Relaxed structures: NaSrHfNbO6

In NaSrHfNbO6, every Sr atom was replaced by Ca, Ba or Pb. Each began in the structure of NaSrHfNbO6, and the atoms and the lattice relaxed within its symmetry.

NaBaHfNbO6 (F-43m), relaxed in PBEsol (GPAW):
{"group": "F-43m", "cell": {"a": 8.126}, "sites": [["Ba", "4c", 0.25, 0.25, 0.25], ["Hf", "4a", 0, 0, 0], ["Na", "4d", 0.25, 0.25, 0.75], ["Nb", "4b", 0, 0, 0.5], ["O", "24f", 0, 0, 0.2559]]}

NaPbHfNbO6 (F-43m), unstable to distortion according to a learned potential, relaxed in PBEsol (GPAW):
{"group": "F-43m", "cell": {"a": 8.075}, "sites": [["Hf", "4a", 0, 0, 0], ["Na", "4c", 0.25, 0.25, 0.25], ["Nb", "4b", 0, 0, 0.5], ["O", "24f", 0, 0, 0.2557], ["Pb", "4d", 0.25, 0.25, 0.75]]}
